Computed properties of BaAuGaGe2 (I-4m2)

BaAuGaGe2 was modelled from BaAgGaGe2 (I-4m2) by replacing Ag by Au.

Method
Structure relaxed by r2SCAN in a DFT program. Relaxed separately: PBEsol.

Computing times, on virtual CPUs of a shared Intel Xeon server
Method | k-points | One run
r2SCAN | 9×9×9 | 2.7 min on 1 CPU
PBEsol | 9×9×9 | 2 min on 1 CPU
r2SCAN+SOC | 9×9×9 | 2.4 min on 2 CPUs
HSE06 | 7×7×7 | 2.4 min on 4 CPUs
HSEsol | 7×7×7 | 2.3 min on 4 CPUs
One run is the wall time to compute the 5-atom cell from scratch, at fixed geometry with those k-points, plus any analysis of its bands, orbitals and charges, which differs between methods.

A machine-learned potential finds that this structure, once disturbed, distorts and gains at least 9 meV per atom. The plasma energy is the unscreened one, from the bands' slopes on the Fermi surface, which was sampled on a fine grid of its own, and not on the k-mesh. It is not the plasmon's energy, which is shifted by transitions between bands. Among metals that have been measured, Drude fits to optical data mostly come within 10% of such values for simple and noble metals. They are up to about 40% lower for transition metals and their compounds, and lower still for strongly correlated ones. The mean over directions is a root mean square. Spin-orbit coupling can matter with Au: in tests on metals with 5d elements, it lowered the plasma energy by 5% typically and 17% at most. The product ρλ of resistivity and mean free path follows from the Fermi surface alone, which was sampled on a fine grid of its own, and not on the k-mesh. It assumes one mean free path λ for all electrons, and gives neither ρ nor λ by itself. The smaller it is, the less resistivity a thin film's or wire's surfaces add. As a guide to real films it is rough: among metals that have been measured, fits to resistivity against thickness match it for some, and are larger for most, at times tenfold. The mean over directions is a harmonic one. Spin-orbit coupling can matter with Au: in tests on W and Pt, it raised ρλ by 10 to 25%.

Structure
data_BaAuGaGe2
_symmetry_space_group_name_H-M 'I-4m2'
_symmetry_Int_Tables_number 119
_cell_length_a 4.663
_cell_length_b 4.663
_cell_length_c 10.483
_cell_angle_alpha 90
_cell_angle_beta 90
_cell_angle_gamma 90
loop_
_atom_site_label
_atom_site_fract_x
_atom_site_fract_y
_atom_site_fract_z
Ga1 0.5 0 0.25
Ge1 0 0 0.3765
Au1 0 0.5 0.25
Ba1 0 0 0

Stability
At 0 K, PBEsol finds it unstable, with imaginary vibration at the zone centre (down to 33i cm⁻¹).

Properties
Formation energy (eV/atom): r2SCAN gives −0.481, PBEsol gives −0.500
Volume per atom (Å³): r2SCAN gives 22.79, PBEsol gives 22.10
Drude plasma energy (mean over directions), in eV: r2SCAN gives 3.87, PBEsol gives 3.89
Resistivity times mean free path, ρλ (mean over directions), in 10⁻¹⁶ Ω m²: r2SCAN gives 27.9, PBEsol gives 26.5

It has no band gap in r2SCAN. It has none in HSE06 or HSEsol either.